Relaxed structures: Ti3Sn

Superlattices of Ti3Sn and Zr3Sn were built with (0001) interfaces. Each has n planes of Ti and then n of Zr, and n was varied. Each stands free: its atoms and lattice relaxed, so the two kinds of layer share one in-plane lattice. The two pure crystals are given unstrained, in the same structure.

Ti3Sn (P63/mmc), relaxed in BEEF-vdW (VASP):
{"group": "P6_3/mmc", "cell": {"a": 5.914, "c": 4.759}, "sites": [["Sn", "2c", "1/3", "2/3", 0.25], ["Ti", "6h", 0.1638, 0.3276, 0.75]]}

Ti3Sn (P63/mmc), relaxed in SCAN (VASP):
{"group": "P6_3/mmc", "cell": {"a": 5.867, "c": 4.742}, "sites": [["Sn", "2c", "1/3", "2/3", 0.25], ["Ti", "6h", 0.1646, 0.3292, 0.75]]}

Zr3Ti3Sn2 (P-6m2), 1 + 1 superlattice, relaxed in PBEsol (GPAW):
{"group": "P-6m2", "cell": {"a": 6.053, "c": 4.916}, "sites": [["Sn", "1a", 0, 0, 0], ["Sn", "1d", "1/3", "2/3", 0.5], ["Ti", "3k", 0.3304, 0.1652, 0.5], ["Zr", "3j", 0.5015, 0.0031, 0]]}

Zr3Ti3Sn2 (P-6m2), 1 + 1 superlattice, relaxed in BEEF-vdW (VASP):
{"group": "P-6m2", "cell": {"a": 6.153, "c": 4.982}, "sites": [["Sn", "1a", 0, 0, 0], ["Sn", "1d", "1/3", "2/3", 0.5], ["Ti", "3k", 0.3317, 0.1658, 0.5], ["Zr", "3j", 0.5015, 0.0031, 0]]}

Zr3Ti3Sn2 (P-6m2), 1 + 1 superlattice, relaxed in SCAN (VASP):
{"group": "P-6m2", "cell": {"a": 6.11, "c": 4.961}, "sites": [["Sn", "1b", 0, 0, 0.5], ["Sn", "1e", "2/3", "1/3", 0], ["Ti", "3j", 0.1647, 0.3294, 0], ["Zr", "3k", 0.0027, 0.5013, 0.5]]}

Zr3Ti3Sn2 (P-3m1), 2 + 2 superlattice, relaxed in PBEsol (GPAW):
{"group": "P-3m1", "cell": {"a": 6.044, "c": 9.828}, "sites": [["Sn", "2d", "1/3", "2/3", 0.3861], ["Sn", "2d", "1/3", "2/3", 0.8623], ["Ti", "6i", 0.1634, 0.3268, 0.6168], ["Zr", "6i", 0.1667, 0.3334, 0.1322]]}
